Relaxed structures: ZrTe2

Biaxial strain was applied to ZrTe2 in the (0001) plane. Positive strain is tensile. The atoms and the rest of the lattice relaxed, so that the only stress is the imposed one.

ZrTe2 (R-3m), relaxed in BEEF-vdW (VASP):
{"group": "R-3m", "cell": {"a": 3.997, "c": 21.864}, "sites": [["Te", "6c", 0, 0, 0.2509], ["Zr", "3a", 0, 0, 0]]}

ZrTe2 (R-3m), -1% biaxial strain in the (0001) plane, relaxed in r2SCAN+D3(BJ) (our DFT code):
{"group": "R-3m", "cell": {"a": 3.946, "c": 21.007}, "sites": [["Te", "6c", 0, 0, 0.2481], ["Zr", "3a", 0, 0, 0]]}

ZrTe2 (R-3m), -1% biaxial strain in the (0001) plane, relaxed in rVV10 (our DFT code):
{"group": "R-3m", "cell": {"a": 3.969, "c": 21.093}, "sites": [["Te", "6c", 0, 0, 0.2466], ["Zr", "3a", 0, 0, 0]]}

ZrTe2 (R-3m), -1% biaxial strain in the (0001) plane, relaxed in BEEF-vdW (VASP):
{"group": "R-3m", "cell": {"a": 3.957, "c": 21.95}, "sites": [["Te", "6c", 0, 0, 0.2503], ["Zr", "3a", 0, 0, 0]]}

ZrTe2 (R-3m), -1% biaxial strain in the (0001) plane, relaxed in r2SCAN+rVV10 (VASP):
{"group": "R-3m", "cell": {"a": 3.955, "c": 21.097}, "sites": [["Te", "6c", 0, 0, 0.2484], ["Zr", "3a", 0, 0, 0]]}

ZrTe2 (R-3m), -1% biaxial strain in the (0001) plane, relaxed in HSE06+D3(BJ) (our DFT code):
{"group": "R-3m", "cell": {"a": 3.84, "c": 20.164}, "sites": [["Te", "6c", 0, 0, 0.2436], ["Zr", "3a", 0, 0, 0]]}

ZrTe2 (R-3m), -1% biaxial strain in the (0001) plane, relaxed in LDA (CP2K):
{"group": "R-3m", "cell": {"a": 3.835, "c": 20.828}, "sites": [["Te", "6c", 0, 0, 0.2464], ["Zr", "3a", 0, 0, 0]]}

ZrTe2 (R-3m), -0.5% biaxial strain in the (0001) plane, relaxed in r2SCAN+D3(BJ) (our DFT code):
{"group": "R-3m", "cell": {"a": 3.966, "c": 20.958}, "sites": [["Te", "6c", 0, 0, 0.2484], ["Zr", "3a", 0, 0, 0]]}

ZrTe2 (R-3m), -0.5% biaxial strain in the (0001) plane, relaxed in rVV10 (our DFT code):
{"group": "R-3m", "cell": {"a": 3.99, "c": 21.013}, "sites": [["Te", "6c", 0, 0, 0.2468], ["Zr", "3a", 0, 0, 0]]}

ZrTe2 (R-3m), -0.5% biaxial strain in the (0001) plane, relaxed in BEEF-vdW (VASP):
{"group": "R-3m", "cell": {"a": 3.977, "c": 21.909}, "sites": [["Te", "6c", 0, 0, 0.2506], ["Zr", "3a", 0, 0, 0]]}

ZrTe2 (R-3m), -0.5% biaxial strain in the (0001) plane, relaxed in r2SCAN+rVV10 (VASP):
{"group": "R-3m", "cell": {"a": 3.975, "c": 21.048}, "sites": [["Te", "6c", 0, 0, 0.2486], ["Zr", "3a", 0, 0, 0]]}

ZrTe2 (R-3m), -0.5% biaxial strain in the (0001) plane, relaxed in HSE06+D3(BJ) (our DFT code):
{"group": "R-3m", "cell": {"a": 3.86, "c": 20.117}, "sites": [["Te", "6c", 0, 0, 0.2438], ["Zr", "3a", 0, 0, 0]]}

ZrTe2 (R-3m), -0.5% biaxial strain in the (0001) plane, relaxed in LDA (CP2K):
{"group": "R-3m", "cell": {"a": 3.855, "c": 20.756}, "sites": [["Te", "6c", 0, 0, 0.2465], ["Zr", "3a", 0, 0, 0]]}

ZrTe2 (R-3m), +0.5% biaxial strain in the (0001) plane, relaxed in r2SCAN+D3(BJ) (our DFT code):
{"group": "R-3m", "cell": {"a": 4.006, "c": 20.86}, "sites": [["Te", "6c", 0, 0, 0.2489], ["Zr", "3a", 0, 0, 0]]}

ZrTe2 (R-3m), +0.5% biaxial strain in the (0001) plane, relaxed in rVV10 (our DFT code):
{"group": "R-3m", "cell": {"a": 4.03, "c": 20.859}, "sites": [["Te", "6c", 0, 0, 0.2471], ["Zr", "3a", 0, 0, 0]]}

ZrTe2 (R-3m), +0.5% biaxial strain in the (0001) plane, relaxed in BEEF-vdW (VASP):
{"group": "R-3m", "cell": {"a": 4.017, "c": 21.852}, "sites": [["Te", "6c", 0, 0, 0.2513], ["Zr", "3a", 0, 0, 0]]}

ZrTe2 (R-3m), +0.5% biaxial strain in the (0001) plane, relaxed in r2SCAN+rVV10 (VASP):
{"group": "R-3m", "cell": {"a": 4.015, "c": 20.946}, "sites": [["Te", "6c", 0, 0, 0.2491], ["Zr", "3a", 0, 0, 0]]}

ZrTe2 (R-3m), +0.5% biaxial strain in the (0001) plane, relaxed in HSE06+D3(BJ) (our DFT code):
{"group": "R-3m", "cell": {"a": 3.899, "c": 20.026}, "sites": [["Te", "6c", 0, 0, 0.2443], ["Zr", "3a", 0, 0, 0]]}

ZrTe2 (R-3m), +0.5% biaxial strain in the (0001) plane, relaxed in LDA (CP2K):
{"group": "R-3m", "cell": {"a": 3.893, "c": 20.597}, "sites": [["Te", "6c", 0, 0, 0.2468], ["Zr", "3a", 0, 0, 0]]}

ZrTe2 (R-3m), +1% biaxial strain in the (0001) plane, relaxed in r2SCAN+D3(BJ) (our DFT code):
{"group": "R-3m", "cell": {"a": 4.025, "c": 20.806}, "sites": [["Te", "6c", 0, 0, 0.2491], ["Zr", "3a", 0, 0, 0]]}

ZrTe2 (R-3m), +1% biaxial strain in the (0001) plane, relaxed in rVV10 (our DFT code):
{"group": "R-3m", "cell": {"a": 4.05, "c": 20.783}, "sites": [["Te", "6c", 0, 0, 0.2472], ["Zr", "3a", 0, 0, 0]]}

ZrTe2 (R-3m), +1% biaxial strain in the (0001) plane, relaxed in LDA (VASP):
{"group": "R-3m", "cell": {"a": 3.882, "c": 20.365}, "sites": [["Te", "6c", 0, 0, 0.2452], ["Zr", "3a", 0, 0, 0]]}

ZrTe2 (R-3m), +1% biaxial strain in the (0001) plane, relaxed in BEEF-vdW (VASP):
{"group": "R-3m", "cell": {"a": 4.037, "c": 21.832}, "sites": [["Te", "6c", 0, 0, 0.2517], ["Zr", "3a", 0, 0, 0]]}

ZrTe2 (R-3m), +1% biaxial strain in the (0001) plane, relaxed in r2SCAN+rVV10 (VASP):
{"group": "R-3m", "cell": {"a": 4.035, "c": 20.89}, "sites": [["Te", "6c", 0, 0, 0.2493], ["Zr", "3a", 0, 0, 0]]}

ZrTe2 (R-3m), +1% biaxial strain in the (0001) plane, relaxed in HSE06+D3(BJ) (our DFT code):
{"group": "R-3m", "cell": {"a": 3.918, "c": 19.981}, "sites": [["Te", "6c", 0, 0, 0.2445], ["Zr", "3a", 0, 0, 0]]}

ZrTe2 (R-3m), +1% biaxial strain in the (0001) plane, other dimensions held, relaxed in r2SCAN+D3(BJ) (our DFT code):
{"group": "R-3m", "cell": {"a": 4.025, "c": 20.91}, "sites": [["Te", "6c", 0, 0, 0.2494], ["Zr", "3a", 0, 0, 0]]}

ZrTe2 (R-3m), +1% biaxial strain in the (0001) plane, other dimensions held, relaxed in rVV10 (our DFT code):
{"group": "R-3m", "cell": {"a": 4.05, "c": 20.932}, "sites": [["Te", "6c", 0, 0, 0.2477], ["Zr", "3a", 0, 0, 0]]}

ZrTe2 (R-3m), +1% biaxial strain in the (0001) plane, other dimensions held, relaxed in BEEF-vdW (VASP):
{"group": "R-3m", "cell": {"a": 4.037, "c": 21.871}, "sites": [["Te", "6c", 0, 0, 0.2518], ["Zr", "3a", 0, 0, 0]]}

ZrTe2 (R-3m), +1% biaxial strain in the (0001) plane, other dimensions held, relaxed in r2SCAN+rVV10 (VASP):
{"group": "R-3m", "cell": {"a": 4.035, "c": 20.995}, "sites": [["Te", "6c", 0, 0, 0.2497], ["Zr", "3a", 0, 0, 0]]}

ZrTe2 (R-3m), +1% biaxial strain in the (0001) plane, other dimensions held, relaxed in HSE06+D3(BJ) (our DFT code):
{"group": "R-3m", "cell": {"a": 3.918, "c": 20.08}, "sites": [["Te", "6c", 0, 0, 0.2449], ["Zr", "3a", 0, 0, 0]]}

ZrTe2 (R-3m), +1% biaxial strain in the (0001) plane, other dimensions held, relaxed in LDA (CP2K):
{"group": "R-3m", "cell": {"a": 3.913, "c": 20.678}, "sites": [["Te", "6c", 0, 0, 0.2475], ["Zr", "3a", 0, 0, 0]]}
